Crystal record: Ag2MnSi (Fm-3m)

This crystal was modelled from Ni2MnSn (Fm-3m) by replacing Sn by Si, then replacing Ni by Ag.

Method
Structure relaxed by PBEsol in the program VASP. Relaxed separately: the machine-learned potential PET-OMat-S, r2SCAN (VASP) and PBE (GPAW).

Computing times, on virtual CPUs of a shared server
Method | k-points | One run
PBEsol (VASP) | 11×11×11 | not given
PBE (GPAW) | 11×11×11 | 2.4 min on 2 CPUs
r2SCAN (VASP) | 11×11×11 | not given
PET-OMat-S | n/a | under 1 s on 1 CPU
One run is the wall time to compute the 4-atom cell from scratch, at fixed geometry with those k-points, plus any analysis of its bands, orbitals and charges, which differs between methods.

A machine-learned potential finds that this structure, once disturbed, distorts and gains at least 69 meV per atom. The density of states is a broadened average over interpolated bands, and can be 20% or more from the value at the Fermi level itself. The formation energy's elemental references include antiferromagnetic fcc Mn. The Fermi velocity is from interpolated bands, which at times puts it 10 to 20% too low. Bulk Ag2MnSi was computed with parallel spins. At its relaxed geometry under PBEsol, the lower of two antiparallel starts ends about 85 meV per magnetic atom higher, and no other order was tried.

Structure
data_Ag2MnSi
_symmetry_space_group_name_H-M 'Fm-3m'
_symmetry_Int_Tables_number 225
_cell_length_a 6.271
_cell_length_b 6.271
_cell_length_c 6.271
_cell_angle_alpha 90
_cell_angle_beta 90
_cell_angle_gamma 90
loop_
_atom_site_label
_atom_site_fract_x
_atom_site_fract_y
_atom_site_fract_z
Mn1 0 0 0
Ag1 0.25 0.25 0.25
Si1 0 0 0.5

Stability
At 0 K, PBEsol finds it unstable against strain. In PBEsol it is unstable against its elements.

Properties
Property | PBEsol | PET-OMat-S | r2SCAN | PBE
Formation energy (eV/atom) | 0.270 | 0.253 | n/a | 0.294
Spin moment per atom (μB) | 1.02 | n/a | 1.09 | 1.03
Volume per atom (Å³) | 15.42 | 16.26 | 16.10 | 16.31
Density of states at E_F (states/eV per atom) | 0.34 | n/a | 0.24 | 0.33
Highest phonon at Γ (cm⁻¹) | 188 | 174 | n/a | n/a
Mean Fermi velocity (10⁵ m/s) | 6.6 | n/a | 8.3 | 6.7

It has no band gap in PBEsol.